Relaxed structures: Mg4Ta3TiN8

One point defect at a time was put into Mg4Ta3TiN8: Mg vacancy (site 1 of 2); Ta vacancy. The perfect cell has 32 atoms. Its lattice was held, and the atoms relaxed.

Mg4Ta3TiN8 (R-3m), relaxed in r2SCAN:
{"group": "R-3m", "cell": {"a": 6.081, "c": 15.355}, "sites": [["Mg", "3a", 0, 0, 0], ["Mg", "9e", 0, 0.5, 0], ["N", "6c", 0, 0, 0.2479], ["N", "18h", 0.0001, 0.5, 0.7538], ["Ta", "9d", 0, 0.5, 0.5], ["Ti", "3b", 0, 0, 0.5]]}

Mg4Ta3TiN8 (R-3m), relaxed in PBEsol:
{"group": "R-3m", "cell": {"a": 6.056, "c": 15.338}, "sites": [["Mg", "3a", 0, 0, 0], ["Mg", "9e", 0, 0.5, 0], ["N", "6c", 0, 0, 0.2479], ["N", "18h", 0.0006, 0.5003, 0.2462], ["Ta", "9d", 0, 0.5, 0.5], ["Ti", "3b", 0, 0, 0.5]]}

A neutral Mg vacancy (site 1 of 2) in Mg4Ta3TiN8 (R-3m), 32-atom cell, relaxed in r2SCAN:
{"group": "R-3m", "cell": {"a": 6.081, "c": 30.71}, "sites": [["Mg", "3b", 0, 0, 0.5], ["Mg", "9d", 0, 0.5, 0.5], ["Mg", "9e", 0, 0.5, 0], ["N", "6c", 0, 0, 0.1234], ["N", "6c", 0, 0, 0.3753], ["N", "18h", 0.002, 0.501, 0.123], ["N", "18h", 0.0107, 0.5053, 0.3799], ["Ta", "18h", 0.0048, 0.5024, 0.7486], ["Ti", "6c", 0, 0, 0.2482]]}

A neutral Mg vacancy (site 1 of 2) in Mg4Ta3TiN8 (R-3m), 32-atom cell, relaxed in PBEsol:
{"group": "R-3m", "cell": {"a": 6.056, "c": 30.676}, "sites": [["Mg", "3b", 0, 0, 0.5], ["Mg", "9d", 0, 0.5, 0.5], ["Mg", "9e", 0, 0.5, 0], ["N", "6c", 0, 0, 0.1234], ["N", "6c", 0, 0, 0.3754], ["N", "18h", 0.0015, 0.5007, 0.1229], ["N", "18h", 0.0102, 0.5051, 0.3797], ["Ta", "18h", 0.0045, 0.5022, 0.7487], ["Ti", "6c", 0, 0, 0.2482]]}

A neutral Ta vacancy in Mg4Ta3TiN8 (R-3m), 32-atom cell, relaxed in r2SCAN:
{"group": "C2", "cell": {"a": 10.533, "b": 6.081, "c": 10.822, "beta": 108.93}, "sites": [["Mg", "4c", 0.0033, 0.503, 0.7319], ["Mg", "4c", 0.0056, 0.9838, 0.2686], ["Mg", "4c", 0.2384, 0.7592, 0.7333], ["Mg", "4c", 0.2487, 0.2473, 0.7435], ["N", "4c", 0.1206, 0.9982, 0.1121], ["N", "4c", 0.1212, 0.4979, 0.1126], ["N", "4c", 0.1247, 0.0159, 0.6219], ["N", "4c", 0.1277, 0.2471, 0.3846], ["N", "4c", 0.1284, 0.2489, 0.8854], ["N", "4c", 0.1285, 0.7487, 0.8841], ["N", "4c", 0.1333, 0.7393, 0.3773], ["N", "4c", 0.1359, 0.4924, 0.626], ["Ta", "2a", 0, 0.2492, 0], ["Ta", "4c", 0.2307, 0.5149, 0.5011], ["Ta", "4c", 0.2494, 0.9988, 0.0001], ["Ti", "2a", 0, 0.7484, 0], ["Ti", "2b", 0, 0.2, 0.5]]}

A neutral Ta vacancy in Mg4Ta3TiN8 (R-3m), 32-atom cell, relaxed in PBEsol:
{"group": "C2", "cell": {"a": 10.49, "b": 6.056, "c": 10.806, "beta": 108.88}, "sites": [["Mg", "4c", 0.0024, 0.0028, 0.2332], ["Mg", "4c", 0.0051, 0.4853, 0.7671], ["Mg", "4c", 0.2392, 0.2571, 0.2345], ["Mg", "4c", 0.2491, 0.7472, 0.2448], ["N", "4c", 0.1209, 0.4978, 0.6132], ["N", "4c", 0.1211, 0.9982, 0.6136], ["N", "4c", 0.1244, 0.5151, 0.1204], ["N", "4c", 0.1275, 0.7469, 0.8844], ["N", "4c", 0.1279, 0.7481, 0.3843], ["N", "4c", 0.128, 0.2484, 0.3838], ["N", "4c", 0.134, 0.2407, 0.8786], ["N", "4c", 0.1341, 0.9908, 0.1246], ["Ta", "2b", 0, 0.7486, 0.5], ["Ta", "4c", 0.2331, 0.0118, 0.0012], ["Ta", "4c", 0.2494, 0.4984, 0.5001], ["Ti", "2a", 0, 0.7053, 0], ["Ti", "2b", 0, 0.2478, 0.5]]}
